Relaxed structures: YNbO4

In YNbO4, every Y atom was replaced by La or Lu. Each began in the structure of YNbO4, and the atoms and the lattice relaxed within its symmetry.

YNbO4 (Cmmm), unstable to distortion according to a learned potential, relaxed in PBEsol (GPAW):
{"group": "Cmmm", "cell": {"a": 6.875, "b": 7.077, "c": 3.209}, "sites": [["Nb", "2c", 0, 0.5, 0.5], ["O", "4h", 0.2189, 0, 0.5], ["O", "4i", 0, 0.3216, 0], ["Y", "2a", 0, 0, 0]]}

LaNbO4 (Cmmm), held on the lattice of YNbO4, relaxed in r2SCAN (VASP):
{"group": "Cmmm", "cell": {"a": 6.909, "b": 7.121, "c": 3.233}, "sites": [["La", "2a", 0, 0, 0], ["Nb", "2c", 0, 0.5, 0.5], ["O", "4h", 0.2292, 0, 0.5], ["O", "4i", 0, 0.3263, 0]]}

LaNbO4 (Cmmm), held on the lattice of YNbO4, relaxed in PBEsol (GPAW):
{"group": "Cmmm", "cell": {"a": 6.875, "b": 7.077, "c": 3.209}, "sites": [["La", "2a", 0, 0, 0], ["Nb", "2c", 0, 0.5, 0.5], ["O", "4h", 0.2294, 0, 0.5], ["O", "4i", 0, 0.3259, 0]]}
